Crystal record: Pb4CdS4Se (Cm)

The starting structure is that of PbS (Fm-3m), with 1/5 of the Pb replaced by Cd and 1/5 of the S replaced by Se in one ordered arrangement.

How was it computed?
We optimised the atoms and lattice with plane-wave PBEsol in VASP, keeping the symmetry. For comparison we relaxed it with the machine-learned potential PET-MAD-S 1.6.

Computing times, on virtual CPUs of a shared server
Method | k-points | One run
PBEsol (VASP) | 6×6×6 | 3.3 min on 4 CPUs
PET-MAD-S 1.6 | n/a | under 1 s on 1 CPU
One run is the wall time to compute the 10-atom cell from scratch, at fixed geometry with those k-points, plus any analysis of its bands, orbitals and charges, which differs between methods.

The formation energy's elemental references include the S8 molecule.

Where are the atoms?
Monoclinic, Cm (No. 8), with a = 13.701 Å, b = 4.143 Å, c = 10.123 Å, β = 119.6°
S 2a (0.6099, 0, 0.8929), 2a (0.2015, 0, 0.2969), 2a (0.7868, 0, 0.7079), 2a (0.3940, 0, 0.0817)
Se 2a (0.0072, 0, 0.5180)
Cd 2a (0.2031, 0, 0.8074)
Pb 2a (0, 0, 0.9939), 2a (0.6029, 0, 0.4000), 2a (0.7992, 0, 0.1924), 2a (0.3954, 0, 0.6089)

Cd has 5 S at 2.72 to 2.79 and 1 Se at 2.83 Å.

What does the calculation predict?
Method | Formation energy (eV/atom) | Bulk modulus (GPa)
PBEsol | −0.530 | n/a
PET-MAD-S 1.6 | −0.693 | 52

What is known of its stability?
At 0 K, PET-MAD-S 1.6 finds no imaginary vibration in a supercell of 80 atoms.